Fe3Co2Al3 (R3m)

The starting structure is a calculated one from the Alexandria database (agm005575002).

How was it computed?
Structure relaxed by PBEsol in the program VASP. Relaxed separately: the machine-learned potential MACE-MPA-0.

Computing times, on virtual CPUs of a shared Intel Xeon server
Method | k-points | One run
PBEsol (VASP) | 11×11×11 | not given
MACE-MPA-0 | n/a | under 1 s on 1 CPU
PBEsol+DMFT (w2dynamics) | 10×10×10 | 13 min on 16 CPUs
One run is the wall time to compute the 8-atom cell from scratch, at fixed geometry with those k-points, plus any analysis of its bands, orbitals and charges, which differs between methods. DMFT's k-points and times are for primitive cells, which can have fewer atoms, and one run covers its bands and all the iterations of its loop.

The density of states is a broadened average over interpolated bands, and can be 20% or more from the value at the Fermi level itself. The spins were started parallel, and another order may lie lower.

Where are the atoms?
{"space_group": "R3m (No. 160, hexagonal axes)", "abc_angstrom": [3.973, 3.973, 19.537], "angles": [90, 90, 120], "sites": [["Al", "3a", 0, 0, 0.3735], ["Al", "3a", 0, 0, 0.6231], ["Al", "3a", 0, 0, 0.8725], ["Fe", "3a", 0, 0, 0.0005], ["Fe", "3a", 0, 0, 0.1227], ["Fe", "3a", 0, 0, 0.4964], ["Co", "3a", 0, 0, 0.2471], ["Co", "3a", 0, 0, 0.7488]]}

What does the calculation predict?
Property | PBEsol | MACE-MPA-0
Formation energy (eV/atom) | −0.373 | −0.355
Spin moment per atom (μB) | 0.42 | n/a
Volume per atom (Å³) | 11.13 | 11.76
Bulk modulus (GPa) | n/a | 179
Density of states at E_F (states/eV per atom) | 0.70 | n/a

It has no band gap in PBEsol, and the states at the Fermi level are mainly Fe d and Co d. The force field EAM disagrees on the volume per atom, giving 12.69 Å³. Dynamical mean-field theory (PBEsol+DMFT in w2dynamics; U = 7.3 eV and J = 0.88 eV on Co d; U = 6.6 eV and J = 0.82 eV on Fe d) describes the paramagnet at 600 K. Such results depend on U and J. The paramagnet is a bad metal, in which d electrons of Fe scatter too strongly to form quasiparticles, so it has no mass enhancement. It has unscreened d moments of up to 2.3 μB.

What is known of its stability?
At 0 K, MACE-MPA-0 finds no imaginary vibration in a supercell of 32 atoms.